Relaxed structures: Ga12Al6ON14As3

A second O atom was put on N sites at different distances from the first, in O-doped Ga4Al2N5As. All runs used one cell of 36 atoms, in which the atoms and the lattice relaxed.

Ga12Al6ON14As3 (P31m), relaxed in r2SCAN:
{"group": "P31m", "cell": {"a": 5.698, "c": 16.458}, "sites": [["Al", "1a", 0, 0, 0.3648], ["Al", "2b", "1/3", "2/3", 0.3644], ["Al", "3c", 0, 0.333, 0.1371], ["As", "3c", 0, 0.333, 0.2858], ["Ga", "1a", 0, 0, 0.6682], ["Ga", "1a", 0, 0, 0.9852], ["Ga", "2b", "1/3", "2/3", 0.6718], ["Ga", "2b", "1/3", "2/3", 0.9861], ["Ga", "3c", 0, 0.334, 0.5156], ["Ga", "3c", 0, 0.3446, 0.8301], ["N", "1a", 0, 0, 0.1053], ["N", "1a", 0, 0, 0.4791], ["N", "2b", "1/3", "2/3", 0.1059], ["N", "2b", "1/3", "2/3", 0.4787], ["N", "2b", "1/3", "2/3", 0.7915], ["N", "3c", 0, 0.3331, 0.949], ["N", "3c", 0, 0.3332, 0.6355], ["O", "1a", 0, 0, 0.7912]]}

Ga12Al6ON14As3 (P31m), relaxed in PBEsol:
{"group": "P31m", "cell": {"a": 5.652, "c": 16.638}, "sites": [["Al", "1a", 0, 0, 0.368], ["Al", "2b", "1/3", "2/3", 0.3674], ["Al", "3c", 0, 0.333, 0.1351], ["As", "3c", 0, 0.3327, 0.2837], ["Ga", "1a", 0, 0, 0.669], ["Ga", "1a", 0, 0, 0.9842], ["Ga", "2b", "1/3", "2/3", 0.6727], ["Ga", "2b", "1/3", "2/3", 0.9852], ["Ga", "3c", 0, 0.3341, 0.5175], ["Ga", "3c", 0, 0.3442, 0.8302], ["N", "1a", 0, 0, 0.1031], ["N", "1a", 0, 0, 0.4813], ["N", "2b", "1/3", "2/3", 0.1039], ["N", "2b", "1/3", "2/3", 0.4807], ["N", "2b", "1/3", "2/3", 0.7912], ["N", "3c", 0, 0.3333, 0.9476], ["N", "3c", 0, 0.3336, 0.6363], ["O", "1a", 0, 0, 0.7911]]}

Ga12Al6ON14As3 (P31m), relaxed in r2SCAN+D4:
{"group": "P31m", "cell": {"a": 5.675, "c": 16.416}, "sites": [["Al", "1a", 0, 0, 0.365], ["Al", "2b", "1/3", "2/3", 0.3646], ["Al", "3c", 0, 0.333, 0.137], ["As", "3c", 0, 0.3329, 0.2855], ["Ga", "1a", 0, 0, 0.6683], ["Ga", "1a", 0, 0, 0.9851], ["Ga", "2b", "1/3", "2/3", 0.6718], ["Ga", "2b", "1/3", "2/3", 0.986], ["Ga", "3c", 0, 0.334, 0.5158], ["Ga", "3c", 0, 0.3444, 0.8301], ["N", "1a", 0, 0, 0.1052], ["N", "1a", 0, 0, 0.4794], ["N", "2b", "1/3", "2/3", 0.1058], ["N", "2b", "1/3", "2/3", 0.4789], ["N", "2b", "1/3", "2/3", 0.7915], ["N", "3c", 0, 0.3331, 0.9488], ["N", "3c", 0, 0.3332, 0.6357], ["O", "1a", 0, 0, 0.7913]]}

Ga12Al6O2N13As3 (Cm), close pair, relaxed in r2SCAN:
{"group": "Cm", "cell": {"a": 5.84, "b": 9.815, "c": 16.24, "beta": 91.99}, "sites": [["Al", "2a", 0.0037, 0, 0.8624], ["Al", "2a", 0.3192, 0, 0.6347], ["Al", "4b", 0.0027, 0.3337, 0.8673], ["Al", "4b", 0.3138, 0.33, 0.6364], ["As", "2a", 0.496, 0.5, 0.7112], ["As", "4b", 0.4959, 0.1655, 0.7158], ["Ga", "2a", 0.011, 0, 0.1902], ["Ga", "2a", 0.3272, 0, 0.3038], ["Ga", "2a", 0.3445, 0, 0.019], ["Ga", "2a", 0.4648, 0.5, 0.4882], ["Ga", "4b", 0.0466, 0.3222, 0.166], ["Ga", "4b", 0.2993, 0.3251, 0.3269], ["Ga", "4b", 0.3545, 0.3375, 0.0166], ["Ga", "4b", 0.4729, 0.1645, 0.4812], ["N", "2a", 0.0252, 0, 0.0613], ["N", "2a", 0.3029, 0, 0.5185], ["N", "2a", 0.3338, 0, 0.8964], ["N", "4b", 0.0228, 0.3319, 0.0475], ["N", "4b", 0.3054, 0.3306, 0.5208], ["N", "4b", 0.3391, 0.3354, 0.895], ["N", "4b", 0.3552, 0.3201, 0.2086], ["N", "4b", 0.4771, 0.1668, 0.3618], ["O", "2a", 0.0003, 0.5, 0.2038], ["O", "2a", 0.4013, 0.5, 0.3727]]}

Ga12Al6O2N13As3 (Cm), close pair, relaxed in PBEsol:
{"group": "Cm", "cell": {"a": 5.8, "b": 9.788, "c": 16.351, "beta": 91.93}, "sites": [["Al", "2a", 0.0039, 0, 0.8636], ["Al", "2a", 0.3223, 0, 0.6327], ["Al", "4b", 0.0028, 0.3337, 0.8692], ["Al", "4b", 0.3139, 0.3295, 0.6345], ["As", "2a", 0.4971, 0.5, 0.7119], ["As", "4b", 0.4964, 0.1656, 0.7176], ["Ga", "2a", 0.0124, 0, 0.1899], ["Ga", "2a", 0.323, 0, 0.3049], ["Ga", "2a", 0.3435, 0, 0.0196], ["Ga", "2a", 0.4663, 0.5, 0.4875], ["Ga", "4b", 0.0446, 0.3222, 0.1658], ["Ga", "4b", 0.2999, 0.3253, 0.3261], ["Ga", "4b", 0.354, 0.3379, 0.0172], ["Ga", "4b", 0.4741, 0.1645, 0.4801], ["N", "2a", 0.0244, 0, 0.062], ["N", "2a", 0.3045, 0, 0.5173], ["N", "2a", 0.3335, 0, 0.8974], ["N", "4b", 0.0219, 0.3318, 0.0478], ["N", "4b", 0.3065, 0.3303, 0.5195], ["N", "4b", 0.3389, 0.3355, 0.8961], ["N", "4b", 0.3545, 0.3208, 0.2086], ["N", "4b", 0.477, 0.1663, 0.3614], ["O", "2a", 0.4068, 0.5, 0.3721], ["O", "2a", 0.4935, 0, 0.2032]]}

Ga12Al6O2N13As3 (Cm), close pair, relaxed in r2SCAN+D4:
{"group": "Cm", "cell": {"a": 5.817, "b": 9.781, "c": 16.191, "beta": 92.0}, "sites": [["Al", "2a", 0.1803, 0.5, 0.3653], ["Al", "2a", 0.4962, 0.5, 0.1377], ["Al", "4b", 0.1863, 0.1702, 0.3637], ["Al", "4b", 0.4972, 0.1663, 0.1325], ["As", "2a", 0.0039, 0, 0.2888], ["As", "4b", 0.0039, 0.3345, 0.2838], ["Ga", "2a", 0.0348, 0, 0.5118], ["Ga", "2a", 0.1555, 0.5, 0.981], ["Ga", "2a", 0.174, 0.5, 0.696], ["Ga", "2a", 0.4883, 0.5, 0.8097], ["Ga", "4b", 0.0271, 0.3356, 0.5189], ["Ga", "4b", 0.1454, 0.1623, 0.9834], ["Ga", "4b", 0.2009, 0.1748, 0.6732], ["Ga", "4b", 0.4537, 0.1778, 0.8341], ["N", "2a", 0.1664, 0.5, 0.1036], ["N", "2a", 0.197, 0.5, 0.4816], ["N", "2a", 0.4745, 0.5, 0.9384], ["N", "4b", 0.0233, 0.3335, 0.6383], ["N", "4b", 0.1448, 0.1798, 0.7914], ["N", "4b", 0.1609, 0.1645, 0.105], ["N", "4b", 0.1946, 0.1695, 0.4794], ["N", "4b", 0.4771, 0.1681, 0.9526], ["O", "2a", 0.0006, 0.5, 0.7964], ["O", "2a", 0.0976, 0, 0.6274]]}

Ga12Al6O2N13As3 (P31m), middle pair, relaxed in r2SCAN:
{"group": "P31m", "cell": {"a": 5.435, "c": 18.666}, "sites": [["Al", "1a", 0, 0, 0.3363], ["Al", "2b", "1/3", "2/3", 0.4043], ["Al", "3c", 0, 0.3344, 0.1107], ["As", "3c", 0, 0.382, 0.2419], ["Ga", "1a", 0, 0, 0.6813], ["Ga", "1a", 0, 0, 0.9735], ["Ga", "2b", "1/3", "2/3", 0.689], ["Ga", "2b", "1/3", "2/3", 0.9727], ["Ga", "3c", 0, 0.3421, 0.8322], ["Ga", "3c", 0, 0.3423, 0.5471], ["N", "1a", 0, 0, 0.0768], ["N", "2b", "1/3", "2/3", 0.0752], ["N", "2b", "1/3", "2/3", 0.5124], ["N", "2b", "1/3", "2/3", 0.7941], ["N", "3c", 0, 0.3315, 0.9344], ["N", "3c", 0, 0.3366, 0.6544], ["O", "1a", 0, 0, 0.5312], ["O", "1a", 0, 0, 0.7937]]}

Ga12Al6O2N13As3 (P31m), middle pair, relaxed in PBEsol:
{"group": "P31m", "cell": {"a": 5.43, "c": 18.506}, "sites": [["Al", "1a", 0, 0, 0.3441], ["Al", "2b", "1/3", "2/3", 0.3996], ["Al", "3c", 0, 0.3347, 0.1133], ["As", "3c", 0, 0.3815, 0.2466], ["Ga", "1a", 0, 0, 0.6796], ["Ga", "1a", 0, 0, 0.9748], ["Ga", "2b", "1/3", "2/3", 0.6875], ["Ga", "2b", "1/3", "2/3", 0.9739], ["Ga", "3c", 0, 0.342, 0.8322], ["Ga", "3c", 0, 0.3428, 0.5443], ["N", "1a", 0, 0, 0.0791], ["N", "2b", "1/3", "2/3", 0.0773], ["N", "2b", "1/3", "2/3", 0.5087], ["N", "2b", "1/3", "2/3", 0.7934], ["N", "3c", 0, 0.3315, 0.9353], ["N", "3c", 0, 0.337, 0.6522], ["O", "1a", 0, 0, 0.5274], ["O", "1a", 0, 0, 0.7928]]}

Ga12Al6O2N13As3 (P31m), middle pair, relaxed in r2SCAN+D4:
{"group": "P31m", "cell": {"a": 5.416, "c": 18.562}, "sites": [["Al", "1a", 0, 0, 0.3392], ["Al", "2b", "1/3", "2/3", 0.4031], ["Al", "3c", 0, 0.3344, 0.1115], ["As", "3c", 0, 0.3807, 0.2431], ["Ga", "1a", 0, 0, 0.6809], ["Ga", "1a", 0, 0, 0.9739], ["Ga", "2b", "1/3", "2/3", 0.6885], ["Ga", "2b", "1/3", "2/3", 0.973], ["Ga", "3c", 0, 0.342, 0.8321], ["Ga", "3c", 0, 0.3422, 0.5462], ["N", "1a", 0, 0, 0.0775], ["N", "2b", "1/3", "2/3", 0.0758], ["N", "2b", "1/3", "2/3", 0.5114], ["N", "2b", "1/3", "2/3", 0.7938], ["N", "3c", 0, 0.3315, 0.9346], ["N", "3c", 0, 0.3367, 0.6538], ["O", "1a", 0, 0, 0.5298], ["O", "1a", 0, 0, 0.7934]]}

Ga12Al6O2N13As3 (P3), far pair, relaxed in r2SCAN:
{"group": "P3", "cell": {"a": 5.444, "c": 18.772}, "sites": [["Al", "1a", 0, 0, 0.3601], ["Al", "1b", "1/3", "2/3", 0.4062], ["Al", "1c", "2/3", "1/3", 0.4073], ["Al", "3d", 0.337, 0.0052, 0.108], ["As", "3d", 0.3969, 0.0675, 0.2385], ["Ga", "1a", 0, 0, 0.6871], ["Ga", "1a", 0, 0, 0.9717], ["Ga", "1b", "1/3", "2/3", 0.6888], ["Ga", "1b", "1/3", "2/3", 0.9721], ["Ga", "1c", "2/3", "1/3", 0.6847], ["Ga", "1c", "2/3", "1/3", 0.9697], ["Ga", "3d", 0.001, 0.3414, 0.5482], ["Ga", "3d", 0.0113, 0.3328, 0.8314], ["N", "1a", 0, 0, 0.0743], ["N", "1a", 0, 0, 0.7925], ["N", "1b", "1/3", "2/3", 0.0752], ["N", "1b", "1/3", "2/3", 0.514], ["N", "1b", "1/3", "2/3", 0.7933], ["N", "1c", "2/3", "1/3", 0.0708], ["N", "1c", "2/3", "1/3", 0.5146], ["N", "3d", 0.0005, 0.3352, 0.655], ["N", "3d", 0.0007, 0.3335, 0.933], ["O", "1a", 0, 0, 0.5308], ["O", "1c", "2/3", "1/3", 0.7944]]}

Ga12Al6O2N13As3 (P3), far pair, relaxed in PBEsol:
{"group": "P3", "cell": {"a": 5.431, "c": 18.508}, "sites": [["Al", "1a", 0, 0, 0.3432], ["Al", "1b", "1/3", "2/3", 0.3997], ["Al", "1c", "2/3", "1/3", 0.4004], ["Al", "3d", 0.3349, 0.0003, 0.1133], ["As", "3d", 0.3827, 0.0027, 0.2465], ["Ga", "1a", 0, 0, 0.6853], ["Ga", "1a", 0, 0, 0.9748], ["Ga", "1b", "1/3", "2/3", 0.6874], ["Ga", "1b", "1/3", "2/3", 0.9739], ["Ga", "1c", "2/3", "1/3", 0.6829], ["Ga", "1c", "2/3", "1/3", 0.9737], ["Ga", "3d", 0.0009, 0.3414, 0.5444], ["Ga", "3d", 0.0104, 0.3323, 0.8321], ["N", "1a", 0, 0, 0.079], ["N", "1a", 0, 0, 0.7921], ["N", "1b", "1/3", "2/3", 0.0772], ["N", "1b", "1/3", "2/3", 0.5089], ["N", "1b", "1/3", "2/3", 0.7933], ["N", "1c", "2/3", "1/3", 0.077], ["N", "1c", "2/3", "1/3", 0.5096], ["N", "3d", 0.0009, 0.3355, 0.6525], ["N", "3d", 0.3334, 0.0009, 0.9351], ["O", "1a", 0, 0, 0.5261], ["O", "1c", "2/3", "1/3", 0.7939]]}
